Computed properties of In2CuCl3 (P-3m1)

In2CuCl3 was derived from Ag2CuBr3 (P-3m1; itself made from AgBr by substitution) by replacing Ag by Li, then replacing Br by Cl, then replacing Li by In.

Structure relaxed by PBEsol in the program GPAW. Relaxed separately: the machine-learned potential PET-OMat-S.

Computing times, on virtual CPUs of a shared server
Method | k-points | One run
PBEsol (GPAW) | 13×13×5 | 3.4 min on 2 CPUs
PET-OMat-S | n/a | under 1 s on 1 CPU
One run is the wall time to compute the 6-atom cell from scratch, at fixed geometry with those k-points, plus any analysis of its bands, orbitals and charges, which differs between methods.

The cell's proportions changed by 37% as it relaxed. A machine-learned potential finds that this structure, once disturbed, distorts and gains at least 109 meV per atom.

The crystal is trigonal (P-3m1). Its primitive cell in extended XYZ format, in Å:
6
Lattice="3.6191 0 0 -1.8095 3.1342 0 0 0 11.8954" pbc="T T T"
Cu 0 0 5.948
Cl 1.81 1.045 7.288
Cl 0 2.089 4.607
Cl 0 0 0
In 0 2.089 9.689
In 1.81 1.045 2.206

Cu has 6 Cl at 2.48 Å.

Property | Method and value
Formation energy (eV/atom) | PBEsol gives −0.581, PET-OMat-S gives −0.715
Volume per atom (Å³) | PBEsol gives 22.49, PET-OMat-S gives 25.47

It has no band gap in PBEsol. Local-orbital optB88-vdW in the program SIESTA has no result, as it relaxes the crystal to another structure.

At 0 K, PET-OMat-S finds it unstable against strain.